Relaxed structures: YMnPdSi2

Films of YMnPdSi2 with (100) faces were cut to different thicknesses. Each has the bulk's composition, and bare surfaces. The in-plane lattice was held at the bulk's, and all atoms relaxed.

YMnPdSi2 (I-4m2), relaxed in PBEsol:
{"group": "I-4m2", "cell": {"a": 4.006, "c": 9.794}, "sites": [["Mn", "2c", 0, 0.5, 0.25], ["Pd", "2d", 0, 0.5, 0.75], ["Si", "4e", 0, 0, 0.3759], ["Y", "2a", 0, 0, 0]]}

The (100) surface of YMnPdSi2 (I-4m2), 4.0 Å film, spin-polarized, relaxed in r2SCAN:
10
Lattice="4.0462 0 0 0 9.7941 0 0 0 15.0032" pbc="T T F"
Si 2.023 1.037 6.073
Mn 0 2.489 6.144
Si 2.023 8.495 6.548
Y 2.023 5.122 6.815
Pd 0 7.342 6.951
Pd 2.023 2.445 8.052
Y 0 0.225 8.188
Si 0 3.598 8.455
Si 0 5.934 8.931
Mn 2.023 7.386 8.859

The (100) surface of YMnPdSi2 (I-4m2), 4.0 Å film, spin-polarized, relaxed in PBEsol:
10
Lattice="4.0064 0 0 0 9.794 0 0 0 15.0032" pbc="T T F"
Si 2.003 1.166 6.206
Si 2.003 8.55 6.424
Mn 0 2.462 6.465
Pd 0 7.316 6.727
Y 2.003 4.991 6.85
Y 0 0.094 8.153
Pd 2.003 2.419 8.276
Mn 2.003 7.359 8.539
Si 0 3.653 8.58
Si 0 6.063 8.798

The (100) surface of YMnPdSi2 (I-4m2), 6.0 Å film, spin-polarized, relaxed in r2SCAN:
15
Lattice="4.0462 0 0 0 9.7941 0 0 0 17.0063" pbc="T T F"
Si 2.023 1.157 6.307
Mn 0 2.48 6.316
Si 2.023 8.616 6.35
Y 2.023 4.938 6.595
Pd 0 7.376 6.61
Y 0 0.045 8.503
Pd 2.023 2.384 8.503
Si 0 3.642 8.503
Si 0 5.965 8.503
Mn 2.023 7.385 8.503
Y 2.023 4.938 10.411
Pd 0 7.376 10.396
Si 2.023 1.157 10.699
Mn 0 2.48 10.69
Si 2.023 8.616 10.656

The (100) surface of YMnPdSi2 (I-4m2), 6.0 Å film, spin-polarized, relaxed in PBEsol:
15
Lattice="4.0064 0 0 0 9.794 0 0 0 17.0063" pbc="T T F"
Si 2.003 1.211 6.332
Si 2.003 8.612 6.441
Mn 0 2.444 6.469
Y 2.003 4.897 6.626
Pd 0 7.379 6.614
Y 0 0.022 8.503
Pd 2.003 2.385 8.503
Si 0 3.681 8.503
Si 0 6.012 8.503
Mn 2.003 7.372 8.503
Y 2.003 4.897 10.38
Pd 0 7.379 10.393
Mn 0 2.444 10.538
Si 2.003 8.612 10.566
Si 2.003 1.211 10.674

The (100) surface of YMnPdSi2 (I-4m2), 8.0 Å film, spin-polarized, relaxed in r2SCAN:
20
Lattice="4.0462 0 0 0 9.7941 0 0 0 19.0095" pbc="T T F"
Si 2.023 1.153 6.277
Mn 0 2.483 6.263
Si 2.023 8.616 6.305
Y 2.023 4.961 6.562
Pd 0 7.383 6.584
Si 0 3.696 8.41
Y 0 0.011 8.451
Pd 2.023 2.401 8.473
Si 0 5.998 8.512
Mn 2.023 7.373 8.465
Si 2.023 1.1 10.497
Mn 0 2.476 10.544
Pd 0 7.298 10.537
Y 2.023 4.908 10.559
Si 2.023 8.593 10.599
Y 0 0.064 12.448
Pd 2.023 2.486 12.425
Si 0 3.719 12.704
Si 0 6.05 12.732
Mn 2.023 7.38 12.747

The (100) surface of YMnPdSi2 (I-4m2), 8.0 Å film, spin-polarized, relaxed in PBEsol (doubtful):
20
Lattice="4.0064 0 0 0 9.794 0 0 0 19.0095" pbc="T T F"
Si 2.003 1.21 6.347
Si 2.003 8.607 6.412
Mn 0 2.464 6.513
Y 2.003 4.909 6.632
Pd 0 7.385 6.582
Pd 2.003 2.417 8.508
Si 0 6.044 8.507
Mn 2.003 7.339 8.45
Y 0 9.783 8.469
Si 0 3.708 8.552
Si 2.003 1.147 10.503
Y 2.003 4.886 10.54
Pd 0 7.314 10.501
Si 2.003 8.605 10.458
Mn 0 2.442 10.559
Y 0 0.012 12.377
Pd 2.003 2.488 12.428
Mn 2.003 7.361 12.497
Si 0 3.71 12.598
Si 0 6.107 12.662
